Relaxed structures: Ba2SeH2

One point defect at a time was put into Ba2SeH2: H vacancy; H interstitial. The perfect cell has 30 atoms. Its lattice was held, and the atoms relaxed.

Ba2SeH2 (P-3m1), relaxed in r2SCAN:
{"group": "P-3m1", "cell": {"a": 4.593, "c": 7.518}, "sites": [["Ba", "2d", "1/3", "2/3", 0.2581], ["H", "2d", "1/3", "2/3", 0.6192], ["Se", "1a", 0, 0, 0]]}

A neutral H vacancy in Ba2SeH2 (P-3m1), 30-atom cell, spin-polarized, relaxed in r2SCAN:
{"group": "P31m", "cell": {"a": 7.956, "c": 15.035}, "sites": [["Ba", "1a", 0, 0, 0.1246], ["Ba", "1a", 0, 0, 0.6293], ["Ba", "2b", "1/3", "2/3", 0.1298], ["Ba", "2b", "1/3", "2/3", 0.6294], ["Ba", "3c", 0, 0.3336, 0.8706], ["Ba", "3c", 0, 0.3435, 0.3718], ["H", "1a", 0, 0, 0.8096], ["H", "2b", "1/3", "2/3", 0.3108], ["H", "2b", "1/3", "2/3", 0.8093], ["H", "3c", 0, 0.3342, 0.6901], ["H", "3c", 0, 0.335, 0.1907], ["Se", "3c", 0, 0.666, 0.9993], ["Se", "3c", 0, 0.6693, 0.5002]]}

A neutral H vacancy in Ba2SeH2 (P-3m1), 30-atom cell, spin-polarized, relaxed in PBEsol:
{"group": "P31m", "cell": {"a": 7.833, "c": 14.803}, "sites": [["Ba", "1a", 0, 0, 0.1223], ["Ba", "1a", 0, 0, 0.6302], ["Ba", "2b", "1/3", "2/3", 0.1306], ["Ba", "2b", "1/3", "2/3", 0.6299], ["Ba", "3c", 0, 0.6507, 0.3722], ["Ba", "3c", 0, 0.6664, 0.8697], ["H", "1a", 0, 0, 0.8104], ["H", "2b", "1/3", "2/3", 0.3118], ["H", "2b", "1/3", "2/3", 0.8096], ["H", "3c", 0, 0.665, 0.6884], ["H", "3c", 0, 0.6718, 0.1923], ["Se", "3c", 0, 0.3279, 0.4988], ["Se", "3c", 0, 0.3347, 0.9996]]}

A neutral H interstitial in Ba2SeH2 (P-3m1), 30-atom cell, relaxed in r2SCAN:
{"group": "P-31m", "cell": {"a": 7.956, "c": 15.035}, "sites": [["Ba", "6k", 0, 0.3191, 0.8843], ["Ba", "6k", 0, 0.3354, 0.3777], ["H", "1a", 0, 0, 0], ["H", "6k", 0, 0.3337, 0.5598], ["H", "6k", 0, 0.3494, 0.0635], ["Se", "2e", 0, 0, 0.2552], ["Se", "4h", "1/3", "2/3", 0.2476]]}

A neutral H interstitial in Ba2SeH2 (P-3m1), 30-atom cell, relaxed in PBEsol:
{"group": "P-31m", "cell": {"a": 7.833, "c": 14.803}, "sites": [["Ba", "6k", 0, 0.3192, 0.1155], ["Ba", "6k", 0, 0.3356, 0.6222], ["H", "1a", 0, 0, 0], ["H", "6k", 0, 0.3331, 0.4395], ["H", "6k", 0, 0.348, 0.9358], ["Se", "2e", 0, 0, 0.2551], ["Se", "4h", "1/3", "2/3", 0.2471]]}
